Crystal record: MnFePt6 (Fm-3m)

MnFePt6 was modelled from MnFeNi6 (Fm-3m; itself made from Ni3Fe by substitution) by replacing Ni by Pt.

We optimised the atoms and lattice with plane-wave PBEsol in GPAW, keeping the symmetry. For comparison we relaxed it with the machine-learned potential PET-OMat-S.

Computing times, on virtual CPUs of a shared server
Method | k-points | One run
PBEsol (GPAW) | 10×10×10 | 6 min on 8 CPUs
PET-OMat-S | n/a | under 1 s on 1 CPU
One run is the wall time to compute the 8-atom cell from scratch, at fixed geometry with those k-points, plus any analysis of its bands, orbitals and charges, which differs between methods.

The density of states is a broadened average over interpolated bands, and can be 20% or more from the value at the Fermi level itself. The formation energy's elemental references include antiferromagnetic fcc Mn. Bulk MnFePt6 was computed with parallel spins. At its relaxed geometry under PBEsol, one antiparallel start ends about 115 meV per magnetic atom higher, and no other order was tried.

The crystal is cubic (Fm-3m). Its primitive cell in fractional coordinates:
a, b, c = 5.472, 5.472, 5.472 Å; α, β, γ = 60°, 60°, 60°
Mn 0 0 0
Fe 0.5 0.5 0.5
Pt 0.5 0 0
Pt 0 0 0.5
Pt 0 0.5 0
Pt 0 0.5 0.5
Pt 0.5 0.5 0
Pt 0.5 0 0.5

Formation energy (eV/atom): PBEsol gives −0.240, PET-OMat-S gives −0.290
Spin moment per atom (μB): PBEsol gives 1.08
Volume per atom (Å³): PBEsol gives 14.49, PET-OMat-S gives 15.02
Bulk modulus (GPa): PET-OMat-S gives 204
Density of states at E_F (states/eV per atom): PBEsol gives 0.88

It has no band gap in PBEsol, and the states at the Fermi level are mainly Pt d and Fe d.

At 0 K, PET-OMat-S finds no imaginary vibration in a supercell of 64 atoms.